Relaxed structures: Mg2SiO4

In Mg2SiO4, every Si atom was replaced by Ti or Sn. Each began in the structure of Mg2SiO4, and the atoms and the lattice relaxed within its symmetry.

Mg2SiO4 (Fd-3m), relaxed in PBEsol (VASP):
{"group": "Fd-3m", "origin": 2, "cell": {"a": 8.077}, "sites": [["Mg", "16c", 0, 0, 0], ["O", "32e", 0.0054, 0.0054, 0.7446], ["Si", "8b", 0.125, 0.125, 0.625]]}

Mg2SiO4 (Fd-3m), relaxed in PBE (SIESTA):
{"group": "Fd-3m", "origin": 2, "cell": {"a": 8.175}, "sites": [["Mg", "16c", 0, 0, 0], ["O", "32e", 0.0055, 0.0055, 0.7445], ["Si", "8b", 0.125, 0.125, 0.625]]}

Mg2TiO4 (Fd-3m), relaxed in PBEsol (VASP):
{"group": "Fd-3m", "origin": 2, "cell": {"a": 8.377}, "sites": [["Mg", "16c", 0, 0, 0], ["O", "32e", 0.0018, 0.0018, 0.2482], ["Ti", "8b", 0.125, 0.125, 0.625]]}

Mg2SnO4 (Fd-3m), relaxed in PBEsol (VASP):
{"group": "Fd-3m", "origin": 2, "cell": {"a": 8.58}, "sites": [["Mg", "16c", 0, 0, 0], ["O", "32e", 0.008, 0.008, 0.242], ["Sn", "8b", 0.125, 0.125, 0.625]]}

Mg2SnO4 (Fd-3m), relaxed in PBE (SIESTA):
{"group": "Fd-3m", "origin": 2, "cell": {"a": 8.736}, "sites": [["Mg", "16c", 0, 0, 0], ["O", "32e", 0.0085, 0.0085, 0.2415], ["Sn", "8b", 0.125, 0.125, 0.625]]}

Mg2TiO4 (Fd-3m), held on the lattice of Mg2SiO4, relaxed in PBEsol (VASP):
{"group": "Fd-3m", "origin": 2, "cell": {"a": 8.077}, "sites": [["Mg", "16c", 0, 0, 0], ["O", "32e", 0.0034, 0.0034, 0.2466], ["Ti", "8b", 0.125, 0.125, 0.625]]}
